Relaxed structures: Ba2Cu2CoO2S2

One point defect at a time was put into Ba2Cu2CoO2S2: Co vacancy; Cu vacancy; He interstitial. The perfect cell has 36 atoms. Its lattice was held, and the atoms relaxed.

Ba2Cu2CoO2S2 (I4/mmm), spin-polarized, relaxed in r2SCAN:
{"group": "I4/mmm", "cell": {"a": 4.004, "c": 19.394}, "sites": [["Ba", "4e", 0, 0, 0.4037], ["Co", "2a", 0, 0, 0], ["Cu", "4d", 0, 0.5, 0.25], ["O", "4c", 0, 0.5, 0], ["S", "4e", 0, 0, 0.1813]]}

Ba2Cu2CoO2S2 (I4/mmm), spin-polarized, relaxed in PBEsol:
{"group": "I4/mmm", "cell": {"a": 3.861, "c": 19.762}, "sites": [["Ba", "4e", 0, 0, 0.4033], ["Co", "2a", 0, 0, 0], ["Cu", "4d", 0, 0.5, 0.25], ["O", "4c", 0, 0.5, 0], ["S", "4e", 0, 0, 0.1813]]}

A neutral Co vacancy in Ba2Cu2CoO2S2 (I4/mmm), 36-atom cell, spin-polarized, relaxed in r2SCAN:
{"group": "C2/m", "cell": {"a": 11.325, "b": 11.325, "c": 10.102, "beta": 106.28}, "sites": [["Ba", "4i", 0.1997, 0, 0.81], ["Ba", "4i", 0.2055, 0.5, 0.8106], ["Ba", "8j", 0.0471, 0.243, 0.1884], ["Co", "2b", 0, 0.5, 0], ["Co", "4e", 0.25, 0.25, 0], ["Cu", "4h", 0, 0.126, 0.5], ["Cu", "4h", 0, 0.377, 0.5], ["Cu", "8j", 0.2471, 0.3756, 0.4971], ["O", "8j", 0.1231, 0.3751, 0.0003], ["O", "8j", 0.1407, 0.1387, 0.9995], ["S", "4i", 0.0884, 0.5, 0.3574], ["S", "4i", 0.0924, 0, 0.3662], ["S", "8j", 0.1589, 0.2507, 0.6354]]}

A neutral Co vacancy in Ba2Cu2CoO2S2 (I4/mmm), 36-atom cell, spin-polarized, relaxed in PBEsol:
{"group": "C2/m", "cell": {"a": 10.919, "b": 10.919, "c": 10.251, "beta": 105.44}, "sites": [["Ba", "4i", 0.1986, 0, 0.8118], ["Ba", "4i", 0.2073, 0.5, 0.8119], ["Ba", "8j", 0.0471, 0.2457, 0.1882], ["Co", "2b", 0, 0.5, 0], ["Co", "4e", 0.25, 0.25, 0], ["Cu", "4h", 0, 0.1258, 0.5], ["Cu", "4h", 0, 0.3765, 0.5], ["Cu", "8j", 0.2483, 0.3754, 0.498], ["O", "8j", 0.125, 0.375, 0.0001], ["O", "8j", 0.1362, 0.1362, 0.9998], ["S", "4i", 0.0892, 0.5, 0.3589], ["S", "4i", 0.0915, 0, 0.3642], ["S", "8j", 0.1592, 0.2505, 0.6368]]}

A neutral Cu vacancy in Ba2Cu2CoO2S2 (I4/mmm), 36-atom cell, spin-polarized, relaxed in r2SCAN:
35
Lattice="-8.0077 0 0 0 8.0077 0 2.0019 2.0019 -9.697" pbc="T T T"
O -4.005 2.005 -9.685
O -6.008 4.003 -9.68
O -1.999 4.003 -9.691
Co -6.005 6.004 -9.693
O -4.005 6.003 -9.674
Ba -3.984 4.003 -7.776
Ba -0.019 4.002 -7.786
Ba -3.997 8.01 -7.803
Ba -0.007 8.009 -7.814
S -6.007 2 -6.158
S -2.001 1.964 -6.198
S -6.007 6.008 -6.157
S -2 6.045 -6.197
Cu -0.068 5.934 -4.852
Cu -2 8.009 -4.878
Cu -3.932 2.07 -4.845
Cu -0.07 2.072 -4.848
Cu -6.007 4.002 -4.819
Cu -3.934 5.935 -4.848
Cu -6.007 8.009 -4.848
S -4.043 4.002 -3.5
S 0.038 4.003 -3.499
S -4.006 8.009 -3.54
S 0.002 8.009 -3.539
Ba -6.007 2.009 -1.883
Ba -2.001 2.021 -1.911
Ba -6.008 5.999 -1.894
Ba -2.001 5.986 -1.921
Co -0.002 0.002 0
Co -4.005 4.005 0
O -2.001 4.001 -0.006
O -4.001 6.006 -0.023
O -0.003 6.006 -0.012
Co -4.002 8.007 -0.004
O -2.002 8.01 -0.017

A neutral Cu vacancy in Ba2Cu2CoO2S2 (I4/mmm), 36-atom cell, spin-polarized, relaxed in PBEsol:
35
Lattice="-7.7211 0 0 0 7.7211 0 1.9303 1.9303 -9.8811" pbc="T T T"
O -3.861 1.932 -9.874
O 1.929 3.86 -9.87
Co -5.791 5.789 -9.874
O -3.861 5.789 -9.868
Ba -0.01 7.723 -7.953
Ba -3.846 3.859 -7.934
Ba -0.014 3.859 -7.939
Ba -3.85 7.723 -7.949
S -5.791 1.93 -6.266
S -1.93 1.92 -6.295
S -5.791 5.792 -6.268
S -1.93 5.802 -6.296
Cu -1.931 7.721 -4.968
Cu -3.804 1.987 -4.939
Cu -0.056 1.987 -4.941
Cu -5.791 3.861 -4.913
Cu -3.804 5.734 -4.941
Cu -0.056 5.734 -4.942
Cu -5.79 7.72 -4.941
S -3.872 3.86 -3.585
S 0.011 3.86 -3.587
S -3.861 7.721 -3.613
S 0.001 7.721 -3.615
Ba -5.792 1.941 -1.928
Ba -1.929 1.944 -1.942
Ba -5.792 5.78 -1.932
Ba -1.929 5.777 -1.947
O -1.93 0.002 -0.011
Co -0.001 0.001 0
O -3.859 1.93 0
Co -3.86 3.86 0
O -1.93 3.859 0
O -3.859 5.791 -0.013
O -0.002 5.791 -0.008
Co -3.859 7.721 -0.007

A neutral He interstitial in Ba2Cu2CoO2S2 (I4/mmm), 36-atom cell, spin-polarized, relaxed in r2SCAN:
37
Lattice="-8.0077 0 0 0 8.0077 0 2.0019 2.0019 -9.697" pbc="T T T"
Co 1.945 2.054 -9.667
Co -2.058 6.057 -9.667
O 1.925 3.984 -9.6
O -0.128 6.037 -9.6
O -3.989 6.072 -9.618
O 1.96 8.131 -9.618
Co -6.061 6.058 -9.275
Ba -4.023 4.024 -7.844
Ba -0.107 4.005 -7.789
Ba -4.005 8.115 -7.834
Ba -0.088 8.096 -7.844
S -6.04 6.079 -6.392
S -6.037 2.034 -6.221
S -2.076 2.036 -6.176
S -2.078 6.083 -6.221
Cu -0.038 1.962 -4.883
Cu -5.962 4.098 -4.939
Cu -2.15 4.074 -4.883
Cu -4.086 6.073 -4.898
Cu -0.014 6.158 -4.939
Cu -6.047 8.034 -4.898
Cu -4.075 2.052 -4.848
Cu -2.06 8.045 -4.848
S -0.032 4.08 -3.831
S -4.073 4.074 -3.531
S -4.074 8.046 -3.526
S -0.038 8.047 -3.531
Ba -2.063 2.049 -1.853
Ba -6.088 2.081 -1.857
Ba -2.031 6.032 -1.857
Ba -6.058 6.062 -1.863
He -0.059 4.053 -1.398
O -2.095 0.046 -0.07
O -6.023 0.068 -0.077
Co -4.059 0.053 -0.073
O -4.066 2.017 -0.07
O -4.044 6.096 -0.077

A neutral He interstitial in Ba2Cu2CoO2S2 (I4/mmm), 36-atom cell, spin-polarized, relaxed in PBEsol:
37
Lattice="-7.7211 0 0 0 7.7211 0 1.9303 1.9303 -9.8811" pbc="T T T"
Co 1.876 1.982 -9.866
Co -1.983 5.841 -9.866
O 1.873 3.846 -9.797
O -3.847 5.839 -9.804
O -0.119 5.838 -9.797
O 1.874 7.839 -9.804
Co -5.843 5.843 -9.46
Ba -3.859 3.859 -7.98
Ba -0.104 3.861 -7.958
Ba -3.859 7.827 -7.981
Ba -0.106 7.827 -7.98
S -5.828 5.857 -6.527
S -5.825 1.966 -6.339
S -1.995 1.969 -6.279
S -1.999 5.861 -6.339
Cu -5.782 3.95 -5.052
Cu -0.015 5.904 -5.052
Cu -0.033 1.922 -4.975
Cu -2.043 3.932 -4.975
Cu -3.939 5.855 -4.997
Cu -5.831 7.747 -4.997
Cu -3.927 1.975 -4.933
Cu -1.99 7.759 -4.933
S -0.026 3.939 -3.817
S -3.936 3.933 -3.604
S -3.934 7.752 -3.584
S -0.031 7.75 -3.604
Ba -5.846 1.983 -1.904
Ba -1.985 1.98 -1.903
Ba -5.848 5.838 -1.902
Ba -1.982 5.84 -1.904
He -0.063 3.902 -1.434
O -5.855 0.055 -0.062
Co -3.913 0.052 -0.06
O -1.972 0.055 -0.062
O -3.91 1.993 -0.062
O -3.91 5.831 -0.062
